Relaxed structures: InN

One point defect at a time was put into InN: N vacancy; In vacancy; O interstitial. The perfect cell has 36 atoms. Its lattice was held, and the atoms relaxed.

A neutral N vacancy in InN (P63mc), 36-atom cell, relaxed in PBEsol (VASP):
{"group": "R3m", "cell": {"a": 10.616, "c": 17.148}, "sites": [["In", "3a", 0, 0, 0.0555], ["In", "3a", 0, 0, 0.3876], ["In", "3a", 0, 0, 0.7183], ["In", "9b", 0.2174, 0.1087, 0.5565], ["In", "9b", 0.2212, 0.1106, 0.8883], ["In", "9b", 0.2219, 0.1109, 0.2217], ["In", "18c", 0, 0.3332, 0.0558], ["N", "3a", 0, 0, 0.262], ["N", "3a", 0, 0, 0.9293], ["N", "9b", 0.2203, 0.1102, 0.7613], ["N", "9b", 0.221, 0.1105, 0.4302], ["N", "9b", 0.2221, 0.1111, 0.0959], ["N", "18c", 0.0001, 0.3321, 0.5958]]}

A neutral In vacancy in InN (P63mc), 36-atom cell, spin-polarized, relaxed in PBEsol (VASP):
{"group": "R3m", "cell": {"a": 10.616, "c": 17.148}, "sites": [["In", "3a", 0, 0, 0.0562], ["In", "3a", 0, 0, 0.3916], ["In", "9b", 0.2201, 0.4402, 0.2225], ["In", "9b", 0.2202, 0.1101, 0.888], ["In", "9b", 0.2216, 0.1108, 0.223], ["In", "18c", 0.0027, 0.3343, 0.7215], ["N", "3a", 0, 0, 0.2643], ["N", "3a", 0, 0, 0.5785], ["N", "3a", 0, 0, 0.9302], ["N", "9b", 0.2118, 0.4235, 0.4321], ["N", "9b", 0.2209, 0.1105, 0.0966], ["N", "9b", 0.2211, 0.4422, 0.0955], ["N", "18c", 0.0005, 0.3324, 0.9292]]}

A neutral O interstitial in InN (P63mc), 36-atom cell, relaxed in PBEsol (VASP):
37
Lattice="5.3082 3.0647 -5.7161 5.3082 -3.0647 5.7161 0 -6.1294 -5.7161" pbc="T T T"
N 3.575 -4.092 -9.33
N 5.299 -1.036 -9.295
N 7.078 -4.162 -8.761
N 1.769 -5.05 -6.619
N 5.272 0.965 -6.525
N 5.28 -5.142 -6.368
N 8.875 -5.142 -6.368
N 3.542 -2.083 -6.432
N 7.078 -2.032 -6.344
In 7.078 -4.108 -5.769
In 3.497 -4.142 -5.735
In 5.291 -1.032 -5.739
O 1.769 -6.471 -4.312
N 5.272 -7.157 -3.614
N 3.548 -4.1 -3.579
N 7.078 -4.11 -3.583
N 1.769 -1.035 -3.58
N 5.324 -1.028 -3.589
N 8.831 -1.028 -3.589
In 3.579 -2.069 -2.973
In 5.307 -5.128 -2.889
In 8.848 -5.128 -2.889
In 7.078 -2.067 -2.893
In 1.769 -4.959 -2.764
In 5.233 0.962 -2.804
N 3.575 -2.1 -0.809
N 5.305 -5.148 -0.716
N 7.078 -2.063 -0.718
In 1.769 -1.03 -0.525
In 7.078 -4.118 -0.055
In 5.35 -7.207 -0.019
In 3.556 -4.096 -0.023
In 5.285 -1.053 -0.043
In 8.87 -1.053 -0.043
In 5.268 -5.134 2.743
In 7.078 -2 2.687
In 3.614 -2.103 2.912
